Trigonal HgSiPSb from first principles

This crystal was built from HgSiPAs (R3m; itself made from GaAs by substitution) by replacing As by Sb.

VASP relaxed the cell in PBE, with PBE PAW potentials (Si, P, Sb, Hg), a 450 eV cutoff, Gaussian smearing of 0.1 eV. A copy was also relaxed with the machine-learned potential PET-MAD-S 1.6.

Computing times, on virtual CPUs of a shared server
Method | k-points | One run
PBE (VASP) | 11×11×11 | 1.8 min on 1 CPU
PET-MAD-S 1.6 | n/a | under 1 s on 1 CPU
One run is the wall time to compute the 4-atom cell from scratch, at fixed geometry with those k-points, plus any analysis of its bands, orbitals and charges, which differs between methods.

The density of states is a broadened average over interpolated bands, and can be 20% or more from the value at the Fermi level itself. The formation energy's elemental references include orthorhombic P.

The crystal is trigonal (R3m). Its primitive cell in JSON:
{"lattice_angstrom": [[-2.1295, -3.6883, 0.0], [2.1295, -3.6883, 0.0], [-2.1295, 1.2294, 6.9049]], "species": ["Si", "P", "Sb", "Hg"], "fractional": [[0.5158, 0.9684, 0.4526], [0.623, 0.7539, 0.1309], [0.1283, 0.7434, 0.6151], [0.9829, 0.0343, 0.0514]]}

At 0 K, PET-MAD-S 1.6 finds no imaginary vibration in a supercell of 16 atoms. In PBE it is unstable against its elements.

Method | Formation energy (eV/atom) | Volume per atom (Å³) | Bulk modulus (GPa) | Density of states at E_F (states/eV per atom)
PBE | 0.101 | 27.12 | n/a | 0.11
PET-MAD-S 1.6 | 0.052 | 26.28 | 54 | n/a

It has no band gap in PBE.